Relaxed structures: Ga2PAs

The amount of S in Ga2PAs was varied, by putting it in place of one P atom (site 2 of 2) in cells of 32 and 16 atoms. In each cell the atoms and the lattice relaxed.

S substituting for P (site 2 of 2) in Ga2PAs (Cm), 12.5% S, relaxed in r2SCAN:
32
Lattice="6.5386 -5.9276 0.0045 5.3399 1.96 6.7166 -7.7196 -1.9724 6.7254" pbc="T T T"
Ga 0.052 0.008 0.066
Ga 3.008 -1.986 1.648
P 5.349 -5.926 2.086
Ga 5.899 -3.959 3.303
Ga -0.641 -1.965 3.303
As 1.782 -5.938 3.755
As 8.304 -3.964 3.781
As 1.762 -1.988 3.764
Ga 2.331 -3.962 5.082
Ga -4.202 -1.97 5.094
Ga 2.326 -0.022 5.087
As 4.752 -3.947 5.48
As -1.782 -1.988 5.482
As 4.745 -0.002 5.484
Ga -1.108 0 6.704
Ga -1.135 -3.957 6.781
Ga 5.397 -1.977 6.774
P 1.207 -3.959 7.162
P -5.324 -1.987 7.172
P 7.732 -1.989 7.162
P 1.202 -0.012 7.172
Ga 8.363 -3.957 8.348
Ga 1.749 -5.934 8.36
Ga 1.818 -1.989 8.355
S 4.162 -5.934 8.801
P -2.378 -3.966 8.8
P 4.147 -1.975 8.789
Ga 4.725 -3.88 10.06
Ga -1.811 -2.053 10.066
As 0.589 -1.981 10.48
Ga 1.142 -3.954 11.814
As 3.564 -3.972 12.204

S substituting for P (site 2 of 2) in Ga2PAs (Cm), 25% S, relaxed in r2SCAN:
16
Lattice="6.5399 1.9918 -0.0177 0.0036 7.9553 0.0067 -1.2071 3.9827 6.706" pbc="T T T"
Ga 0.067 7.953 0.06
P 2.406 3.979 0.444
P 2.408 7.958 0.448
Ga 3.007 1.988 1.626
Ga 2.945 5.968 1.627
S 5.328 5.975 2.063
P 5.345 9.946 2.053
Ga 5.903 8.032 3.305
Ga 5.893 11.865 3.302
As 1.756 9.951 3.749
As 1.764 5.973 3.767
Ga 2.318 7.97 5.067
Ga 2.323 11.929 5.073
As 4.752 7.958 5.459
As 4.746 11.946 5.46
Ga -1.12 7.96 6.699

S substituting for P (site 2 of 2) in Ga2PAs (Cm), 25% S, relaxed in PBE:
16
Lattice="6.6402 2.0154 -0.0118 0.0025 8.0534 -0.0073 -1.2163 4.0201 6.8145" pbc="T T T"
Ga 0.068 8.055 0.051
P 2.444 4.021 0.45
P 2.441 8.057 0.441
Ga 2.994 6.043 1.642
Ga 3.055 2.008 1.653
S 5.416 6.039 2.092
P 5.424 10.064 2.075
Ga 6.003 8.122 3.357
Ga 5.991 12.013 3.352
As 1.803 6.035 3.824
As 1.793 10.066 3.797
Ga 2.358 8.063 5.148
Ga 2.358 12.065 5.149
As 4.824 8.04 5.547
As 4.819 12.084 5.545
Ga -1.129 8.05 6.807
